Relaxed structures: Sc2Pd3Ag

Biaxial strain was applied to Sc2Pd3Ag in the (001) plane. Positive strain is tensile. The atoms and the rest of the lattice relaxed, so that the only stress is the imposed one.

Sc2Pd3Ag (P4mm), -2% biaxial strain in the (001) plane, relaxed in r2SCAN (VASP):
{"group": "P4mm", "cell": {"a": 3.348, "c": 9.11}, "sites": [["Ag", "1b", 0.5, 0.5, 0.8166], ["Pd", "1a", 0, 0, 0.3256], ["Pd", "1a", 0, 0, 0.6464], ["Pd", "1b", 0.5, 0.5, 0.1453], ["Sc", "1a", 0, 0, 0.0014], ["Sc", "1b", 0.5, 0.5, 0.4817]]}

Sc2Pd3Ag (P4mm), -2% biaxial strain in the (001) plane, relaxed in PBEsol (VASP):
{"group": "P4mm", "cell": {"a": 3.314, "c": 9.014}, "sites": [["Ag", "1b", 0.5, 0.5, 0.8169], ["Pd", "1a", 0, 0, 0.3248], ["Pd", "1a", 0, 0, 0.6469], ["Pd", "1b", 0.5, 0.5, 0.1458], ["Sc", "1a", 0, 0, 0.0005], ["Sc", "1b", 0.5, 0.5, 0.482]]}

Sc2Pd3Ag (P4mm), -1% biaxial strain in the (001) plane, relaxed in r2SCAN (VASP):
{"group": "P4mm", "cell": {"a": 3.382, "c": 8.997}, "sites": [["Ag", "1b", 0.5, 0.5, 0.8165], ["Pd", "1a", 0, 0, 0.3251], ["Pd", "1a", 0, 0, 0.6475], ["Pd", "1b", 0.5, 0.5, 0.145], ["Sc", "1a", 0, 0, 0.0015], ["Sc", "1b", 0.5, 0.5, 0.4812]]}

Sc2Pd3Ag (P4mm), -1% biaxial strain in the (001) plane, relaxed in PBEsol (VASP):
{"group": "P4mm", "cell": {"a": 3.348, "c": 8.902}, "sites": [["Ag", "1b", 0.5, 0.5, 0.8168], ["Pd", "1a", 0, 0, 0.3243], ["Pd", "1a", 0, 0, 0.648], ["Pd", "1b", 0.5, 0.5, 0.1457], ["Sc", "1a", 0, 0, 0.0006], ["Sc", "1b", 0.5, 0.5, 0.4815]]}

Sc2Pd3Ag (P4mm), +1% biaxial strain in the (001) plane, relaxed in r2SCAN (VASP):
{"group": "P4mm", "cell": {"a": 3.451, "c": 8.801}, "sites": [["Ag", "1b", 0.5, 0.5, 0.8163], ["Pd", "1a", 0, 0, 0.3244], ["Pd", "1a", 0, 0, 0.6497], ["Pd", "1b", 0.5, 0.5, 0.1448], ["Sc", "1a", 0, 0, 0.0017], ["Sc", "1b", 0.5, 0.5, 0.48]]}

Sc2Pd3Ag (P4mm), +1% biaxial strain in the (001) plane, relaxed in PBEsol (VASP):
{"group": "P4mm", "cell": {"a": 3.416, "c": 8.709}, "sites": [["Ag", "1b", 0.5, 0.5, 0.8165], ["Pd", "1a", 0, 0, 0.3235], ["Pd", "1a", 0, 0, 0.6501], ["Pd", "1b", 0.5, 0.5, 0.1457], ["Sc", "1a", 0, 0, 0.0008], ["Sc", "1b", 0.5, 0.5, 0.4803]]}

Sc2Pd3Ag (P4mm), +2% biaxial strain in the (001) plane, relaxed in r2SCAN (VASP):
{"group": "P4mm", "cell": {"a": 3.485, "c": 8.715}, "sites": [["Ag", "1b", 0.5, 0.5, 0.8161], ["Pd", "1a", 0, 0, 0.3241], ["Pd", "1a", 0, 0, 0.6508], ["Pd", "1b", 0.5, 0.5, 0.1448], ["Sc", "1a", 0, 0, 0.0018], ["Sc", "1b", 0.5, 0.5, 0.4793]]}

Sc2Pd3Ag (P4mm), +2% biaxial strain in the (001) plane, relaxed in PBEsol (VASP):
{"group": "P4mm", "cell": {"a": 3.45, "c": 8.625}, "sites": [["Ag", "1b", 0.5, 0.5, 0.8162], ["Pd", "1a", 0, 0, 0.3232], ["Pd", "1a", 0, 0, 0.6512], ["Pd", "1b", 0.5, 0.5, 0.1458], ["Sc", "1a", 0, 0, 0.0009], ["Sc", "1b", 0.5, 0.5, 0.4796]]}

Sc2Pd3Ag (P4mm), +2% biaxial strain in the (001) plane, other dimensions held, relaxed in r2SCAN (VASP):
{"group": "P4mm", "cell": {"a": 3.485, "c": 8.894}, "sites": [["Ag", "1b", 0.5, 0.5, 0.8162], ["Pd", "1a", 0, 0, 0.3248], ["Pd", "1a", 0, 0, 0.6486], ["Pd", "1b", 0.5, 0.5, 0.1443], ["Sc", "1a", 0, 0, 0.0035], ["Sc", "1b", 0.5, 0.5, 0.4794]]}

Sc2Pd3Ag (P4mm), +2% biaxial strain in the (001) plane, other dimensions held, relaxed in PBEsol (VASP):
{"group": "P4mm", "cell": {"a": 3.45, "c": 8.801}, "sites": [["Ag", "1b", 0.5, 0.5, 0.8163], ["Pd", "1a", 0, 0, 0.3239], ["Pd", "1a", 0, 0, 0.6493], ["Pd", "1b", 0.5, 0.5, 0.1454], ["Sc", "1a", 0, 0, 0.0024], ["Sc", "1b", 0.5, 0.5, 0.4797]]}
